Trigonal Ti2Cu2C from first principles

Ti2Cu2C was modelled from Ti2Au2C (R-3m) by replacing Au by Cu.

Structure relaxed by r2SCAN in our DFT code. Relaxed separately: PBEsol (our DFT code).

Computing times, on virtual CPUs of a shared AMD EPYC server
Method | k-points | One run
r2SCAN (our DFT code) | 14×14×14 | 1.7 min on 1 CPU
PBEsol (our DFT code) | 14×14×14 | 56 s on 1 CPU
LAK (VASP) | 14×14×14 | not given
HSE06 (our DFT code) | 11×11×11 | 36 s on 8 CPUs
HSE12s+SOC (our DFT code) | 11×11×11 | 2.3 min on 16 CPUs
PBEsol+DMFT (w2dynamics) | 14×14×14 | not given
One run is the wall time to compute the 5-atom cell from scratch, at fixed geometry with those k-points, plus any analysis of its bands, orbitals and charges, which differs between methods. DMFT's k-points and times are for primitive cells, which can have fewer atoms, and one run covers its bands and all the iterations of its loop.

The formation energy's elemental references include diamond-cubic C. The plasma energy is the unscreened one, from the bands' slopes on the Fermi surface, which was sampled on a fine grid of its own, and not on the k-mesh. It is not the plasmon's energy, which is shifted by transitions between bands. Among metals that have been measured, Drude fits to optical data mostly come within 10% of such values for simple and noble metals. They are up to about 40% lower for transition metals and their compounds, and lower still for strongly correlated ones. The mean over directions is a root mean square. The product ρλ of resistivity and mean free path follows from the Fermi surface alone, which was sampled on a fine grid of its own, and not on the k-mesh. It assumes one mean free path λ for all electrons, and gives neither ρ nor λ by itself. The smaller it is, the less resistivity a thin film's or wire's surfaces add. As a guide to real films it is rough: among metals that have been measured, fits to resistivity against thickness match it for some, and are larger for most, at times tenfold. The mean over directions is a harmonic one.

Trigonal, R-3m (No. 166, hexagonal axes), with a = 3.022 Å, c = 24.453 Å
C 3a (0, 0, 0)
Ti 6c (0, 0, 0.3803)
Cu 6c (0, 0, 0.1315)

Property | Method and value
Formation energy (eV/atom) | r2SCAN gives −0.348, PBEsol gives −0.320
Volume per atom (Å³) | r2SCAN gives 12.89, PBEsol gives 12.61
Drude plasma energy (mean over directions), in eV | r2SCAN gives 2.89, PBEsol gives 2.58
Resistivity times mean free path, ρλ (mean over directions), in 10⁻¹⁶ Ω m² | r2SCAN gives 17.3, PBEsol gives 21.6

It has no band gap in r2SCAN, and the states at the Fermi level are mainly Ti d. It has none in HSE06 or HSE12s+SOC either. Dynamical mean-field theory (PBEsol+DMFT in w2dynamics; U = 3.7 eV and J = 0.57 eV on Ti d) describes the paramagnet at 600 K. Such results depend on U and J. The paramagnet is a Fermi liquid. It has a mass enhancement of 1.1 and no large unscreened d moment.

At 0 K, PBEsol finds an imaginary vibration in a supercell of 625 atoms, which may only come from too few k-points.